Computed properties of In2Ga2BAs5 (R3m)

The starting structure is that of GaAs (F-43m), with 1/5 of the Ga replaced by B and 2/5 of the Ga replaced by In in one ordered arrangement.

r2SCAN: meta-GGA DFT (VASP), gave the structure
PBEsol: plane-wave DFT (VASP), relaxed for itself
MACE-MPA-0: machine-learned potential, relaxed for itself

Computing times, on virtual CPUs of a shared Intel Xeon server
Method | k-points | One run
r2SCAN (VASP) | 9×9×9 | 3.6 min on 8 CPUs
PBEsol (VASP) | 9×9×9 | 3.5 min on 4 CPUs
MS0 (VASP) | 9×9×9 | 7.4 min on 4 CPUs
HSE06 (VASP) | 8×8×8 | 3 h on 16 CPUs
MACE-MPA-0 | n/a | under 1 s on 1 CPU
One run is the wall time to compute the 10-atom cell from scratch, at fixed geometry with those k-points, plus any analysis of its bands, orbitals and charges, which differs between methods. HSE06 (VASP) takes its exact exchange from every second k-point along each axis.

The density of states is a broadened average over interpolated bands, and can be 20% or more from the value at the Fermi level itself.

data_In2Ga2BAs5
_symmetry_space_group_name_H-M 'R3m'
_symmetry_Int_Tables_number 160
_cell_length_a 4.022
_cell_length_b 4.022
_cell_length_c 49.81
_cell_angle_alpha 90
_cell_angle_beta 90
_cell_angle_gamma 120
loop_
_atom_site_label
_atom_site_fract_x
_atom_site_fract_y
_atom_site_fract_z
B1 0 0 0.8019
Ga1 0 0 0.9994
Ga2 0 0 0.6004
As1 0 0 0.0481
As2 0 0 0.456
As3 0 0 0.8431
As4 0 0 0.2506
As5 0 0 0.6496
In1 0 0 0.4031
In2 0 0 0.1979

Property | Method and value
Formation energy (eV/atom) | r2SCAN gives −0.158, PBEsol gives −0.017, MACE-MPA-0 gives −0.050
Volume per atom (Å³) | r2SCAN gives 23.26, PBEsol gives 23.03, MACE-MPA-0 gives 24.19
Bulk modulus (GPa) | MACE-MPA-0 gives 61
Density of states at E_F (states/eV per atom) | r2SCAN gives 0.03, PBEsol gives 0.04

It has no band gap in r2SCAN, and the states at the Fermi level are mainly As p. It has none in HSE06 either.

At 0 K, MACE-MPA-0 finds no imaginary vibration in a supercell of 40 atoms.